Computed properties of Ti5TaAl2C4 (P-3m1)

The starting structure is that of Ti3AlC2 (P6_3/mmc), with 1/6 of the Ti replaced by Ta in one ordered arrangement.

How was it computed?
The geometry is from r2SCAN (our DFT code, 500 eV cutoff) under symmetry constraints. Values from the hybrid HSE06 (our DFT code) follow a separate relaxation.

Computing times, on virtual CPUs of a shared AMD EPYC server
Method | k-points | One run
r2SCAN (our DFT code) | 12×12×2 | 38 s on 1 CPU
r2SCAN+rVV10 (VASP) | 12×12×2 | not given
HSE06 (our DFT code) | 11×11×2 | 84 s on 6 CPUs
HISS (our DFT code) | 11×11×2 | 60 s on 6 CPUs
PBEsol+DMFT (w2dynamics) | 14×14×2 | not given
One run is the wall time to compute the 12-atom cell from scratch, at fixed geometry with those k-points, plus any analysis of its bands, orbitals and charges, which differs between methods. DMFT's k-points and times are for primitive cells, which can have fewer atoms, and one run covers its bands and all the iterations of its loop.

The formation energy's elemental references include diamond-cubic C. The resistivity is only the part that phonons cause in a perfect, ordered crystal, by the Boltzmann equation with harmonic phonons and no thermal expansion. In tests, half of 74 compounds measured 1.1 to 2 times r2SCAN's value, or 1.2 to 2.1 times PBEsol's, in part from their defects. A quarter measured more, carbides often several times as much, and a few about a third less than was computed. Spin-orbit coupling is left out, and can matter with Ta: in tests with Ta, W, Re, Ir and Pt, leaving it out put the resistivity 4 to 36% low. The mean over directions is the inverse of the mean conductivity, and is near a polycrystal's value. HSE06 tends to make a metal's bands too wide and its moments too large, so a GGA is often nearer to measurement.

What does the calculation predict?
Formation energy (eV/atom): r2SCAN gives −0.904, HSE06 gives −0.919
Volume per atom (Å³): r2SCAN gives 12.81, HSE06 gives 12.67
Resistivity from phonons at 300 K (mean over directions), in μΩ cm: r2SCAN gives 29.8

It has no band gap in r2SCAN, and the states at the Fermi level are mainly Ti d. It has none in HSE06 or HISS either. Dynamical mean-field theory (PBEsol+DMFT in w2dynamics; U = 3.7 eV and J = 0.57 eV on Ti d) describes the paramagnet at 600 K. Such results depend on U and J. The paramagnet is a Fermi liquid. It has a mass enhancement of 1.1 and no large unscreened d moment.

What is known of its stability?
At 0 K, r2SCAN finds no imaginary vibration in a supercell of 600 atoms.

Where are the atoms?
The crystal is trigonal (P-3m1). Its primitive cell in fractional coordinates:
a, b, c = 3.086, 3.086, 18.642 Å; α, β, γ = 90°, 90°, 120°
C 0.3333 0.6667 0.428
C 0.6667 0.3333 0.9308
C 0.3333 0.6667 0.0692
C 0.6667 0.3333 0.572
Al 0 0 0.7512
Al 0 0 0.2488
Ti 0.6667 0.3333 0.3698
Ti 0.3333 0.6667 0.8734
Ti 0.3333 0.6667 0.6302
Ti 0.6667 0.3333 0.1266
Ti 0 0 0
Ta 0 0 0.5